Relaxed structures: In2Ge2O7

In In2Ge2O7, every O atom was replaced by S or Te. Each began in the structure of In2Ge2O7, and the atoms and the lattice relaxed within its symmetry.

In2Ge2O7 (C2/m), relaxed in BEEF-vdW (VASP):
{"group": "C2/m", "cell": {"a": 6.829, "b": 8.977, "c": 5.014, "beta": 102.87}, "sites": [["Ge", "4i", 0.2311, 0, 0.4062], ["In", "4g", 0, 0.3077, 0], ["O", "2c", 0, 0, 0.5], ["O", "4i", 0.0927, 0.5, 0.2735], ["O", "8j", 0.2392, 0.1648, 0.2113]]}

In2Ge2O7 (C2/m), relaxed in vdW-DF-cx (SIESTA):
{"group": "C2/m", "cell": {"a": 6.733, "b": 8.917, "c": 4.997, "beta": 101.43}, "sites": [["Ge", "4i", 0.2405, 0, 0.4091], ["In", "4g", 0, 0.3038, 0], ["O", "2c", 0, 0, 0.5], ["O", "4i", 0.0834, 0.5, 0.2702], ["O", "8j", 0.2444, 0.1705, 0.2188]]}

In2Ge2S7 (C2/m), unstable to distortion according to a learned potential, relaxed in r2SCAN (GPAW) (doubtful: it relaxed to a cell whose proportions differ from the given one's by over 8%):
{"group": "C2/m", "cell": {"a": 9.038, "b": 10.382, "c": 6.144, "beta": 110.39}, "sites": [["Ge", "4i", 0.2113, 0, 0.3993], ["In", "4g", 0, 0.3039, 0], ["S", "2c", 0, 0, 0.5], ["S", "4i", 0.0745, 0.5, 0.2769], ["S", "8j", 0.2402, 0.1777, 0.2179]]}

In2Ge2S7 (C2/m), unstable to distortion according to a learned potential, relaxed in HSE06 (our DFT code) (doubtful: it relaxed to a cell whose proportions differ from the given one's by over 8%):
{"group": "C2/m", "cell": {"a": 9.136, "b": 10.331, "c": 6.153, "beta": 111.35}, "sites": [["Ge", "4i", 0.2079, 0, 0.3989], ["In", "4g", 0, 0.3042, 0], ["S", "2c", 0, 0, 0.5], ["S", "4i", 0.0743, 0.5, 0.2786], ["S", "8j", 0.2376, 0.1768, 0.2165]]}

In2Ge2S7 (C2/m), unstable to distortion according to a learned potential, relaxed in HISS (our DFT code) (doubtful: it relaxed to a cell whose proportions differ from the given one's by over 8%):
{"group": "C2/m", "cell": {"a": 9.015, "b": 10.286, "c": 6.098, "beta": 110.76}, "sites": [["Ge", "4i", 0.21, 0, 0.4004], ["In", "4g", 0, 0.3037, 0], ["S", "2c", 0, 0, 0.5], ["S", "4i", 0.076, 0.5, 0.2763], ["S", "8j", 0.2376, 0.1763, 0.2166]]}

In2Ge2S7 (C2/m), unstable to distortion according to a learned potential, relaxed in vdW-DF-cx (SIESTA):
{"group": "C2/m", "cell": {"a": 8.848, "b": 10.475, "c": 6.196, "beta": 108.41}, "sites": [["Ge", "4i", 0.2232, 0, 0.402], ["In", "4g", 0, 0.2995, 0], ["S", "2c", 0, 0, 0.5], ["S", "4i", 0.0655, 0.5, 0.2709], ["S", "8j", 0.2483, 0.3142, 0.7708]]}
